Computed properties of Ti3AlCrN5 (Cm)

Ti3AlCrN5 was modelled from Ti3Cr2N5 (C2/m; itself made from TiN by substitution) by replacing 50% of the Cr by Al in an ordered pattern.

Our DFT code relaxed the cell in r2SCAN, with our DFT code's soft PAW datasets, plane waves to 500 eV, Gaussian smearing of 0.1 eV. A copy was also relaxed with PBEsol (our DFT code) and the machine-learned potential PET-OMat-S.

Computing times, on virtual CPUs of a shared Intel Xeon (Granite Rapids) server
Method | k-points | One run
r2SCAN (our DFT code) | 10×10×10 | 2.5 min on 16 CPUs
r2SCAN (VASP) | 10×10×10 | not given
PBEsol (our DFT code) | 10×10×10 | 2 min on 8 CPUs
TPSS (VASP) | 10×10×10 | not given
PET-OMat-S | n/a | under 1 s on 1 CPU
One run is the wall time to compute the 10-atom cell from scratch, at fixed geometry with those k-points, plus any analysis of its bands, orbitals and charges, which differs between methods.

r2SCAN tends to overstate a metal's moments. Bulk Ti3AlCrN5 was computed with parallel spins. At its relaxed geometry under PBEsol, the lower of two antiparallel starts ends within 15 meV per magnetic atom, so the true order is left open. That test may not hold for r2SCAN, which finds much larger moments.

The crystal is monoclinic (Cm). Its primitive cell in POSCAR format:
Ti3AlCrN5
1.0
0 -2.9513 0
-4.9034 1.4756 0.0027
-1.334 1.4756 -6.3175
N Ti Al Cr
5 3 1 1
Direct
0.4962 0.4983 0.4941
0.2976 0.8935 0.7016
0.108 0.3094 0.9067
0.8935 0.6824 0.1046
0.7053 0.1178 0.2929
0.1044 0.8002 0.4086
0.9041 0.2066 0.6016
0.495 0.9963 0.9937
0.2979 0.3996 0.1962
0.6979 0.5959 0.7999

At 0 K, PET-OMat-S finds no imaginary vibration in a supercell of 40 atoms.

Property | r2SCAN | PBEsol | PET-OMat-S
Formation energy (eV/atom) | −1.559 | −1.496 | −1.375
Spin moment per atom (μB) | 0.13 | 0.08 | n/a
Volume per atom (Å³) | 9.14 | 8.90 | 9.18
Bulk modulus (GPa) | n/a | n/a | 242

It has no band gap in r2SCAN, and the states at the Fermi level are mainly Ti d. The hybrid HSEsol in our DFT code has no result, as its electronic state failed the program's own checks.